Relaxed structures: PtSi

In PtSi, a fraction x of the Si atoms was replaced by Ge. Every composition used one cell of 8 atoms with 4 of these sites, and the atoms and the lattice relaxed.

Pt4Si3Ge (Pm), relaxed in r2SCAN+SOC (our DFT code):
{"group": "Pm", "cell": {"a": 5.656, "b": 3.631, "c": 5.994, "beta": 90.2}, "sites": [["Ge", "1a", 0.8186, 0, 0.4134], ["Pt", "1a", 0.0101, 0, 0.8062], ["Pt", "1a", 0.5034, 0, 0.7051], ["Pt", "1b", 0.0008, 0.5, 0.1819], ["Pt", "1b", 0.4874, 0.5, 0.3054], ["Si", "1a", 0.3193, 0, 0.0842], ["Si", "1b", 0.1805, 0.5, 0.5842], ["Si", "1b", 0.6798, 0.5, 0.9197]]}

Pt2SiGe (Pmc21), relaxed in OFR2 (VASP):
{"group": "Pmc2_1", "cell": {"a": 3.656, "b": 6.025, "c": 5.685}, "sites": [["Ge", "2b", 0.5, 0.1613, 0.1832], ["Pt", "2a", 0, 0.0672, 0.5058], ["Pt", "2b", 0.5, 0.4524, 0.4947], ["Si", "2a", 0, 0.335, 0.8163]]}

Pt2SiGe (Pmc21), relaxed in r2SCAN+SOC (our DFT code):
{"group": "Pmc2_1", "cell": {"a": 3.666, "b": 6.038, "c": 5.69}, "sites": [["Ge", "2b", 0.5, 0.1614, 0.1826], ["Pt", "2a", 0, 0.0677, 0.5081], ["Pt", "2b", 0.5, 0.4532, 0.4921], ["Si", "2a", 0, 0.3346, 0.8172]]}

Pt2SiGe (Pmc21), relaxed in HSE06 (our DFT code):
{"group": "Pmc2_1", "cell": {"a": 3.652, "b": 6.016, "c": 5.685}, "sites": [["Ge", "2b", 0.5, 0.1609, 0.1818], ["Pt", "2a", 0, 0.0694, 0.5079], ["Pt", "2b", 0.5, 0.4514, 0.4929], ["Si", "2a", 0, 0.3358, 0.8175]]}

Pt4SiGe3 (Pm), relaxed in r2SCAN+SOC (our DFT code):
{"group": "Pm", "cell": {"a": 5.74, "b": 3.679, "c": 6.085, "beta": 90.19}, "sites": [["Ge", "1a", 0.3143, 0, 0.0854], ["Ge", "1a", 0.8159, 0, 0.4124], ["Ge", "1b", 0.1867, 0.5, 0.5863], ["Pt", "1a", 0.5112, 0, 0.7047], ["Pt", "1a", 0.9964, 0, 0.8088], ["Pt", "1b", 0.4996, 0.5, 0.3037], ["Pt", "1b", 0.9908, 0.5, 0.1832], ["Si", "1b", 0.6851, 0.5, 0.9156]]}

PtGe (Pnma), relaxed in r2SCAN+SOC (our DFT code):
{"group": "Pnma", "cell": {"a": 5.77, "b": 3.711, "c": 6.123}, "sites": [["Ge", "4c", 0.1867, 0.75, 0.587], ["Pt", "4c", 0.003, 0.25, 0.8066]]}

PtGe (Pnma), relaxed in HSE06 (our DFT code):
{"group": "Pnma", "cell": {"a": 5.76, "b": 3.701, "c": 6.1}, "sites": [["Ge", "4c", 0.1854, 0.75, 0.588], ["Pt", "4c", 0.0028, 0.25, 0.8088]]}
